Relaxed structures: TiIrSi

A uniaxial stress strained TiIrSi along [001]. Positive strain is tensile. The atoms and the rest of the lattice relaxed, so that the only stress is the imposed one.

TiIrSi (Pnma), -1% uniaxial strain along [001], relaxed in r2SCAN (VASP):
{"group": "Pnma", "cell": {"a": 6.279, "b": 3.871, "c": 7.136}, "sites": [["Ir", "4c", 0.1553, 0.25, 0.4383], ["Si", "4c", 0.2274, 0.75, 0.6228], ["Ti", "4c", 0.0214, 0.25, 0.8198]]}

TiIrSi (Pnma), -1% uniaxial strain along [001], relaxed in PBEsol (VASP):
{"group": "Pnma", "cell": {"a": 6.226, "b": 3.861, "c": 7.113}, "sites": [["Ir", "4c", 0.1552, 0.25, 0.4398], ["Si", "4c", 0.2294, 0.75, 0.6237], ["Ti", "4c", 0.0219, 0.25, 0.8195]]}

TiIrSi (Pnma), -0.5% uniaxial strain along [001], relaxed in r2SCAN (VASP):
{"group": "Pnma", "cell": {"a": 6.271, "b": 3.863, "c": 7.172}, "sites": [["Ir", "4c", 0.1558, 0.25, 0.438], ["Si", "4c", 0.2274, 0.75, 0.6231], ["Ti", "4c", 0.0221, 0.25, 0.8199]]}

TiIrSi (Pnma), -0.5% uniaxial strain along [001], relaxed in PBEsol (VASP):
{"group": "Pnma", "cell": {"a": 6.217, "b": 3.853, "c": 7.149}, "sites": [["Ir", "4c", 0.1557, 0.25, 0.4396], ["Si", "4c", 0.2294, 0.75, 0.624], ["Ti", "4c", 0.0226, 0.25, 0.8196]]}

TiIrSi (Pnma), +0.5% uniaxial strain along [001], relaxed in r2SCAN (VASP):
{"group": "Pnma", "cell": {"a": 6.256, "b": 3.847, "c": 7.244}, "sites": [["Ir", "4c", 0.1568, 0.25, 0.4374], ["Si", "4c", 0.2274, 0.75, 0.6237], ["Ti", "4c", 0.0234, 0.25, 0.8202]]}

TiIrSi (Pnma), +0.5% uniaxial strain along [001], relaxed in PBEsol (VASP):
{"group": "Pnma", "cell": {"a": 6.202, "b": 3.837, "c": 7.221}, "sites": [["Ir", "4c", 0.1567, 0.25, 0.4389], ["Si", "4c", 0.2294, 0.75, 0.6245], ["Ti", "4c", 0.0239, 0.25, 0.8198]]}

TiIrSi (Pnma), +1% uniaxial strain along [001], relaxed in r2SCAN (VASP):
{"group": "Pnma", "cell": {"a": 6.249, "b": 3.839, "c": 7.28}, "sites": [["Ir", "4c", 0.1573, 0.25, 0.437], ["Si", "4c", 0.2273, 0.75, 0.6239], ["Ti", "4c", 0.0239, 0.25, 0.8205]]}

TiIrSi (Pnma), +1% uniaxial strain along [001], relaxed in PBEsol (VASP):
{"group": "Pnma", "cell": {"a": 6.195, "b": 3.829, "c": 7.257}, "sites": [["Ir", "4c", 0.1571, 0.25, 0.4386], ["Si", "4c", 0.2294, 0.75, 0.6247], ["Ti", "4c", 0.0245, 0.25, 0.82]]}

TiIrSi (Pnma), +1% uniaxial strain along [001], other dimensions held, relaxed in r2SCAN (VASP):
{"group": "Pnma", "cell": {"a": 6.263, "b": 3.855, "c": 7.28}, "sites": [["Ir", "4c", 0.1571, 0.25, 0.4372], ["Si", "4c", 0.227, 0.75, 0.6236], ["Ti", "4c", 0.0237, 0.25, 0.8202]]}

TiIrSi (Pnma), +1% uniaxial strain along [001], other dimensions held, relaxed in PBEsol (VASP):
{"group": "Pnma", "cell": {"a": 6.209, "b": 3.845, "c": 7.257}, "sites": [["Ir", "4c", 0.157, 0.25, 0.4388], ["Si", "4c", 0.2291, 0.75, 0.6245], ["Ti", "4c", 0.0241, 0.25, 0.8198]]}
